Relaxed structures: WSSe

One point defect at a time was put into WSSe: W vacancy (next to 6 S); W vacancy (next to 6 Se). The perfect cell has 24 atoms. Its lattice was held, and the atoms relaxed.

A neutral W vacancy (next to 6 Se) in WSSe (P-6m2), 24-atom cell, spin-polarized, relaxed in PBE+D3(BJ) (GPAW):
{"group": "P-6m2", "cell": {"a": 6.425, "c": 12.453}, "sites": [["S", "2i", "2/3", "1/3", 0.3752], ["S", "6n", 0.1666, 0.3332, 0.3749], ["Se", "2h", "1/3", "2/3", 0.1366], ["Se", "6n", 0.3462, 0.1731, 0.1336], ["W", "1d", "1/3", "2/3", 0.5], ["W", "3j", 0.1672, 0.3343, 0], ["W", "3k", 0.3333, 0.1667, 0.5]]}
